Relaxed structures: Cu2GeS3

In Cu2GeS3, one S atom in 15 (next to 2 Cu and 2 Ge) was replaced by C, Si or Sn. All runs used one cell of 30 atoms, in which the atoms and the lattice relaxed.

C substituting for S (next to 2 Cu and 2 Ge) in Cu2GeS3 (Imm2), 1 in 15, relaxed in r2SCAN:
30
Lattice="-5.457 -5.4834 2.6582 -5.457 5.4834 2.6582 -7.2767 0 -5.3178" pbc="T T T"
S -9.063 0 -4.011
Cu -9.079 -1.847 -2.636
Cu -9.079 1.847 -2.636
S -7.269 -1.936 -1.3
S -14.568 -1.818 -1.321
S -10.923 -1.816 -1.34
S -14.568 1.818 -1.321
S -10.923 1.816 -1.34
S -7.269 1.936 -1.3
Cu -7.271 -4.061 -0.205
Ge -7.334 0 -0.169
Cu -7.271 4.061 -0.205
Ge -3.635 0 -0.145
Cu -10.922 -3.632 0.01
Ge -14.3 0 -0.014
Ge -11.182 0 -0.03
Cu -10.922 3.632 0.01
C -12.736 0 1.11
S -9.043 -3.653 1.281
S -5.492 -3.656 1.27
S -16.323 0 1.3
S -9.159 0 1.264
S -5.474 0 1.288
S -9.043 3.653 1.281
S -5.492 3.656 1.27
Cu -9.087 -1.835 2.644
Cu -9.087 1.835 2.644
Cu -5.479 -1.877 2.668
Cu -5.479 1.877 2.668
Ge -10.848 0 5.169

C substituting for S (next to 2 Cu and 2 Ge) in Cu2GeS3 (Imm2), 1 in 15, relaxed in PBEsol:
30
Lattice="-5.4369 -5.4527 2.6285 -5.4369 5.4527 2.6285 -7.2506 0 -5.2601" pbc="T T T"
S -9.024 0 -3.934
Cu -9.037 -1.837 -2.611
Cu -9.037 1.837 -2.611
S -7.241 -1.968 -1.294
S -14.52 -1.822 -1.323
S -10.879 -1.822 -1.344
S -14.52 1.822 -1.323
S -10.879 1.822 -1.344
S -7.241 1.968 -1.294
Cu -7.245 -4.029 -0.185
Ge -7.307 0 -0.182
Cu -7.245 4.029 -0.185
Ge -3.622 0 -0.136
Cu -10.883 -3.609 0.011
Ge -14.253 0 -0.007
Ge -11.137 0 -0.026
Cu -10.883 3.609 0.011
C -12.689 0 1.119
S -9.008 -3.614 1.247
S -5.476 -3.614 1.238
S -9.008 3.614 1.247
S -5.476 3.614 1.238
S -16.26 0 1.319
S -9.128 0 1.27
S -5.462 0 1.303
Cu -5.459 -1.859 2.632
Cu -9.059 -1.826 2.608
Cu -9.059 1.826 2.608
Cu -5.459 1.859 2.632
Ge -10.807 0 5.114

Si substituting for S (next to 2 Cu and 2 Ge) in Cu2GeS3 (Imm2), 1 in 15, relaxed in r2SCAN:
30
Lattice="-5.6039 -5.5157 2.6761 -5.6039 5.5157 2.6761 -7.4722 0 -5.353" pbc="T T T"
S -9.337 0 -4.079
Cu -9.315 -1.864 -2.731
Cu -9.315 1.864 -2.731
Cu -13.06 -1.826 -2.642
Cu -13.06 1.826 -2.642
S -7.471 -1.908 -1.388
S -14.966 -1.828 -1.414
S -11.159 -1.837 -1.412
S -14.966 1.828 -1.414
S -11.159 1.837 -1.412
S -7.471 1.908 -1.388
Ge -7.478 0 -0.198
Ge -3.75 0 -0.155
Cu -11.228 -3.658 -0.051
Ge -14.844 0 -0.12
Ge -11.305 0 -0.133
Cu -11.228 3.658 -0.051
Cu -7.48 -3.617 0.104
Cu -7.48 3.617 0.104
S -9.31 0 1.217
S -9.398 -3.653 1.315
S -5.572 -3.65 1.327
S -16.847 0 1.252
S -5.609 0 1.267
S -5.572 3.65 1.327
S -9.398 3.653 1.315
Si -13.071 0 1.508
Cu -9.349 -1.798 2.643
Cu -9.349 1.798 2.643
Ge -11.199 0 5.206

Si substituting for S (next to 2 Cu and 2 Ge) in Cu2GeS3 (Imm2), 1 in 15, relaxed in PBEsol:
30
Lattice="-5.5845 -5.4877 2.6452 -5.5845 5.4877 2.6452 -7.4473 0 -5.2932" pbc="T T T"
S -9.305 0 -4.002
Cu -9.284 -1.856 -2.703
Cu -9.284 1.856 -2.703
Cu -13.017 -1.812 -2.621
Cu -13.017 1.812 -2.621
S -7.447 -1.931 -1.396
S -14.913 -1.834 -1.415
S -11.123 -1.843 -1.414
S -14.913 1.834 -1.415
S -11.123 1.843 -1.414
S -7.447 1.931 -1.396
Ge -7.453 0 -0.212
Cu -11.192 -3.639 -0.055
Ge -14.783 0 -0.11
Ge -11.277 0 -0.124
Ge -3.737 0 -0.148
Cu -11.192 3.639 -0.055
Cu -7.454 -3.572 0.127
Cu -7.454 3.572 0.127
S -9.285 0 1.219
S -9.372 -3.613 1.281
S -5.545 -3.61 1.295
S -16.78 0 1.263
S -5.597 0 1.276
S -9.372 3.613 1.281
S -5.545 3.61 1.295
Si -13.024 0 1.539
Cu -9.314 -1.788 2.608
Cu -9.314 1.788 2.608
Ge -11.159 0 5.15

Sn substituting for S (next to 2 Cu and 2 Ge) in Cu2GeS3 (Imm2), 1 in 15, relaxed in r2SCAN:
30
Lattice="-5.6923 -5.5497 2.6732 -5.6923 5.5497 2.6732 -7.5923 0 -5.3519" pbc="T T T"
S -9.486 0 -4.1
Cu -9.46 -1.878 -2.771
Cu -9.46 1.878 -2.771
Cu -13.258 -1.815 -2.651
Cu -13.258 1.815 -2.651
S -11.317 -1.852 -1.459
S -15.204 -1.84 -1.46
S -15.204 1.84 -1.46
S -11.317 1.852 -1.459
S -7.599 -1.892 -1.402
S -7.599 1.892 -1.402
Ge -15.166 0 -0.175
Ge -11.393 0 -0.194
Ge -7.56 0 -0.205
Ge -3.812 0 -0.156
Cu -11.441 -3.676 -0.093
Cu -11.441 3.676 -0.093
Cu -7.608 -3.344 0.352
Cu -7.608 3.344 0.352
S -17.177 0 1.219
S -9.401 0 1.179
S -9.612 -3.681 1.298
S -5.614 -3.664 1.323
S -5.677 0 1.254
S -9.612 3.681 1.298
S -5.614 3.664 1.323
Sn -13.273 0 1.715
Cu -9.478 -1.804 2.592
Cu -9.478 1.804 2.592
Ge -11.403 0 5.193

Sn substituting for S (next to 2 Cu and 2 Ge) in Cu2GeS3 (Imm2), 1 in 15, relaxed in PBEsol:
30
Lattice="-5.6673 -5.5257 2.6402 -5.6673 5.5257 2.6402 -7.558 0 -5.284" pbc="T T T"
S -9.441 0 -4.012
Cu -9.42 -1.872 -2.731
Cu -9.42 1.872 -2.731
Cu -13.206 -1.808 -2.63
Cu -13.206 1.808 -2.63
S -11.276 -1.86 -1.457
S -15.133 -1.848 -1.452
S -15.133 1.848 -1.452
S -11.276 1.86 -1.457
S -7.566 -1.91 -1.407
S -7.566 1.91 -1.407
Ge -15.079 0 -0.154
Ge -11.366 0 -0.18
Ge -7.528 0 -0.21
Cu -11.392 -3.661 -0.095
Ge -3.789 0 -0.15
Cu -11.392 3.661 -0.095
Cu -7.572 -3.291 0.37
Cu -7.572 3.291 0.37
S -17.087 0 1.229
S -9.374 0 1.18
S -9.575 -3.644 1.261
S -5.576 -3.627 1.285
S -5.658 0 1.262
S -9.575 3.644 1.261
S -5.576 3.627 1.285
Sn -13.21 0 1.77
Cu -9.427 -1.797 2.552
Cu -9.427 1.797 2.552
Ge -11.353 0 5.129
